B6P3BiSb2 (P3m1)

This crystal was derived from Ga6P3AsSb2 (P3m1; itself made from GaP by substitution) by replacing Ga by B, then replacing As by Bi.

r2SCAN: meta-GGA DFT (VASP), gave the structure
PBEsol: plane-wave DFT (VASP), relaxed for itself
MACE-MPA-0: machine-learned potential, relaxed for itself

Computing times, on virtual CPUs of a shared Intel Xeon server
Method | k-points | One run
r2SCAN (VASP) | 11×11×2 | 5.1 min on 1 CPU
PBEsol (VASP) | 11×11×2 | 2 min on 1 CPU
LAK (VASP) | 11×11×2 | 4.3 min on 2 CPUs
HSE06 (VASP) | 10×10×2 | 13 min on 16 CPUs
MACE-MPA-0 | n/a | under 1 s on 1 CPU
One run is the wall time to compute the 12-atom cell from scratch, at fixed geometry with those k-points, plus any analysis of its bands, orbitals and charges, which differs between methods. HSE06 (VASP) takes its exact exchange from every second k-point along each axis.

The formation energy's elemental references include orthorhombic P. The density of states is a broadened average over interpolated bands, and can be 20% or more from the value at the Fermi level itself.

The crystal is trigonal (P3m1). Its primitive cell in POSCAR format:
B6P3BiSb2
1.0
3.5027 0 0
-1.7514 3.0334 0
0 0 17.1965
P B Bi Sb
3 6 1 2
Direct
0.3333 0.6667 0.3058
0.6667 0.3333 0.456
0 0 0.6059
0 0 0.0144
0.3333 0.6667 0.1935
0.6667 0.3333 0.342
0 0 0.4918
0.3333 0.6667 0.6406
0.6667 0.3333 0.8223
0.6667 0.3333 0.9593
0 0 0.1441
0.3333 0.6667 0.7744

At 0 K, PBEsol finds no imaginary vibration at the zone centre. In r2SCAN it is unstable against its elements.

Property | r2SCAN | PBEsol | MACE-MPA-0
Formation energy (eV/atom) | 0.199 | 0.233 | 0.231
Volume per atom (Å³) | 15.23 | 15.02 | 15.38
Bulk modulus (GPa) | 122 | 123 | 142
Density of states within 0.4 eV of E_F (states/eV per atom) | 0.05 | 0.07 | n/a
Shear modulus (GPa) | 101 | 94 | 58

It has no band gap in r2SCAN. GAM in the program VASP disagrees on the formation energy, giving 0.398 eV/atom.